Relaxed structures: Mg3ZnO4

One point defect at a time was put into Mg3ZnO4: Zn vacancy; Cu interstitial. The perfect cell has 32 atoms. Its lattice was held, and the atoms relaxed.

Mg3ZnO4 (Imm2), relaxed in r2SCAN:
{"group": "Imm2", "cell": {"a": 3.482, "b": 16.917, "c": 6.014}, "sites": [["Mg", "2a", 0, 0, 0.669], ["Mg", "2b", 0, 0.5, 0.6646], ["Mg", "4d", 0, 0.1242, 0.3318], ["Mg", "4d", 0, 0.2498, 0.6668], ["O", "2a", 0, 0, 0.3333], ["O", "2b", 0, 0.5, 0.3327], ["O", "4d", 0, 0.1252, 0.6655], ["O", "4d", 0, 0.2474, 0.333], ["O", "4d", 0, 0.3753, 0.6684], ["Zn", "4d", 0, 0.3741, 0.3347]]}

Mg3ZnO4 (Imm2), relaxed in PBEsol:
{"group": "Imm2", "cell": {"a": 3.489, "b": 16.947, "c": 6.02}, "sites": [["Mg", "2a", 0, 0, 0.6696], ["Mg", "2b", 0, 0.5, 0.664], ["Mg", "4d", 0, 0.1241, 0.3316], ["Mg", "4d", 0, 0.2498, 0.6669], ["O", "2a", 0, 0, 0.3333], ["O", "2b", 0, 0.5, 0.3323], ["O", "4d", 0, 0.1253, 0.6663], ["O", "4d", 0, 0.2473, 0.333], ["O", "4d", 0, 0.3753, 0.6678], ["Zn", "4d", 0, 0.374, 0.3348]]}

A neutral Zn vacancy in Mg3ZnO4 (Imm2), 32-atom cell, spin-polarized, relaxed in r2SCAN:
31
Lattice="3.4817 0 -6.0138 3.4817 0 6.0138 1.7409 -8.4584 3.0069" pbc="T T T"
Mg 3.465 -2.09 -4.028
O 3.356 -2.102 -2.052
Mg 3.538 -4.149 -1.964
Mg 3.51 -0.069 -1.996
O 5.24 -8.453 -1.012
Mg 5.215 -6.385 -1.025
O 5.221 -4.402 -1.013
Zn 1.74 -2.147 -0.979
Mg 5.216 -4.102 0.913
O 5.21 -6.373 1.017
Mg 1.748 -4.241 1.006
O 1.741 -2.122 1.006
Mg 5.219 -0.098 0.962
O 5.223 -2.105 1.128
O 3.482 -8.445 2.01
O 6.962 -8.29 1.99
Zn 3.503 -6.301 2.025
Zn 6.941 -6.294 2.024
O 6.969 -4.257 1.996
O 3.475 -4.226 2.006
Mg 3.5 -2.092 1.997
Mg 3.487 -8.457 4.017
O 3.499 -6.369 3.995
O 6.948 -6.368 3.998
O 3.601 -2.093 3.978
Mg 3.454 -0.056 4.022
Mg 3.424 -4.148 4.052
O 5.207 -8.452 5.012
Mg 5.231 -6.37 4.983
O 5.222 -4.258 5.023
O 5.239 -6.346 7.018

A neutral Zn vacancy in Mg3ZnO4 (Imm2), 32-atom cell, spin-polarized, relaxed in PBEsol:
31
Lattice="3.4885 0 -6.0204 3.4885 0 6.0204 1.7443 -8.4736 3.0102" pbc="T T T"
Mg 3.476 -2.092 -4.029
O 3.364 -2.11 -2.054
Mg 3.541 -4.153 -1.964
Mg 3.521 -0.075 -1.99
O 5.25 -8.468 -1.012
Mg 5.225 -6.401 -1.024
O 5.232 -4.405 -1.009
Zn 1.742 -2.15 -0.994
Mg 5.226 -4.125 0.926
O 5.217 -6.372 1.022
Mg 1.751 -4.249 1.004
O 1.745 -2.128 1
Mg 5.231 -0.097 0.958
Mg 1.749 0 1.004
O 5.235 -2.117 1.126
O 3.489 -8.448 2.008
O 6.977 -8.293 1.994
Zn 3.506 -6.318 2.027
Zn 6.959 -6.308 2.028
O 6.984 -4.269 2
O 3.481 -4.238 2.01
Mg 3.504 -2.094 2
O 3.502 -6.376 3.998
O 6.965 -6.37 4.006
O 3.605 -2.1 3.98
Mg 3.457 -0.063 4.031
Mg 3.433 -4.149 4.057
O 5.219 -8.467 5.014
Mg 5.241 -6.383 4.986
O 5.23 -4.27 5.026
O 5.253 -6.354 7.026

A neutral Cu interstitial in Mg3ZnO4 (Imm2), 32-atom cell, relaxed in r2SCAN:
33
Lattice="3.4817 0 -6.0138 3.4817 0 6.0138 1.7409 -8.4584 3.0069" pbc="T T T"
Mg 3.526 -2.047 -4.081
Mg 3.523 -4.183 -2.06
O 3.525 -2.078 -2.124
O 5.267 -8.388 -1.062
Mg 5.263 -6.291 -1.058
O 5.28 -4.234 -1.055
Zn 1.675 -2.19 -1.074
Zn 5.385 -2.186 -1.119
Cu 3.541 -1.457 -0.11
Mg 5.27 -8.345 0.914
O 5.264 -6.275 0.934
Mg 1.807 -4.199 0.997
Mg 5.261 -4.193 0.967
O 1.817 -2.056 1.042
O 5.253 -2.054 1.012
O 7.007 -4.135 1.946
O 3.551 -8.397 1.989
O 6.999 -8.387 1.968
Zn 3.548 -6.292 1.989
Zn 7.003 -6.265 1.97
O 3.544 -4.146 2.009
Mg 3.544 -2.104 2.113
Mg 3.52 -8.365 4.006
Mg 7.033 -8.353 3.981
O 3.544 -6.311 4.017
O 7.006 -6.282 3.991
Mg 3.545 -4.279 3.986
O 3.543 -2.071 3.991
O 5.285 -8.405 5.024
Mg 5.288 -6.314 5
O 5.269 -4.241 4.991
Mg 5.28 -8.364 7.037
O 5.287 -6.28 6.995

A neutral Cu interstitial in Mg3ZnO4 (Imm2), 32-atom cell, relaxed in PBEsol:
33
Lattice="3.4885 0 -6.0204 3.4885 0 6.0204 1.7443 -8.4736 3.0102" pbc="T T T"
Mg 3.532 -2.046 -4.09
Mg 3.528 -4.189 -2.062
O 3.53 -2.082 -2.118
O 5.277 -8.407 -1.067
Mg 5.272 -6.305 -1.063
O 5.289 -4.243 -1.058
Zn 1.673 -2.201 -1.07
Zn 5.399 -2.196 -1.122
Cu 3.549 -1.461 -0.118
Mg 5.28 -8.358 0.915
O 5.274 -6.285 0.938
Mg 1.813 -4.208 1.002
Mg 5.269 -4.201 0.967
O 1.827 -2.058 1.035
O 5.256 -2.056 1.001
O 7.019 -4.133 1.946
O 3.564 -8.416 1.993
O 7.007 -8.405 1.968
Zn 3.558 -6.302 1.994
Zn 7.014 -6.274 1.972
O 3.552 -4.151 2.013
Mg 3.552 -2.103 2.118
Mg 3.532 -8.381 4.009
Mg 7.042 -8.367 3.98
O 3.553 -6.323 4.019
O 7.018 -6.291 3.989
Mg 3.553 -4.288 3.992
O 3.551 -2.072 4.003
O 5.297 -8.421 5.035
Mg 5.299 -6.328 5.008
O 5.281 -4.25 5
O 5.297 -6.292 7.013
Mg 5.291 -8.379 7.054
